Relaxed structures: TiNbRuAl

Hydrostatic pressure was applied to TiNbRuAl. The atoms and the lattice relaxed at each pressure.

TiNbRuAl (F-43m), unstable to distortion according to a learned potential, relaxed in PBE (Quantum ESPRESSO):
{"group": "F-43m", "cell": {"a": 6.335}, "sites": [["Al", "4d", 0.25, 0.25, 0.75], ["Nb", "4a", 0, 0, 0], ["Ru", "4c", 0.25, 0.25, 0.25], ["Ti", "4b", 0, 0, 0.5]]}

TiNbRuAl (F-43m), at 2.5 GPa, relaxed in PBE (Quantum ESPRESSO):
{"group": "F-43m", "cell": {"a": 6.305}, "sites": [["Al", "4d", 0.25, 0.25, 0.75], ["Nb", "4a", 0, 0, 0], ["Ru", "4c", 0.25, 0.25, 0.25], ["Ti", "4b", 0, 0, 0.5]]}

TiNbRuAl (F-43m), at 5 GPa, relaxed in PBE (Quantum ESPRESSO):
{"group": "F-43m", "cell": {"a": 6.276}, "sites": [["Al", "4d", 0.25, 0.25, 0.75], ["Nb", "4a", 0, 0, 0], ["Ru", "4c", 0.25, 0.25, 0.25], ["Ti", "4b", 0, 0, 0.5]]}

TiNbRuAl (F-43m), at 7.5 GPa, relaxed in PBE (Quantum ESPRESSO):
{"group": "F-43m", "cell": {"a": 6.249}, "sites": [["Al", "4d", 0.25, 0.25, 0.75], ["Nb", "4a", 0, 0, 0], ["Ru", "4c", 0.25, 0.25, 0.25], ["Ti", "4b", 0, 0, 0.5]]}

TiNbRuAl (F-43m), at 10 GPa, relaxed in PBE (Quantum ESPRESSO):
{"group": "F-43m", "cell": {"a": 6.223}, "sites": [["Al", "4d", 0.25, 0.25, 0.75], ["Nb", "4a", 0, 0, 0], ["Ru", "4c", 0.25, 0.25, 0.25], ["Ti", "4b", 0, 0, 0.5]]}
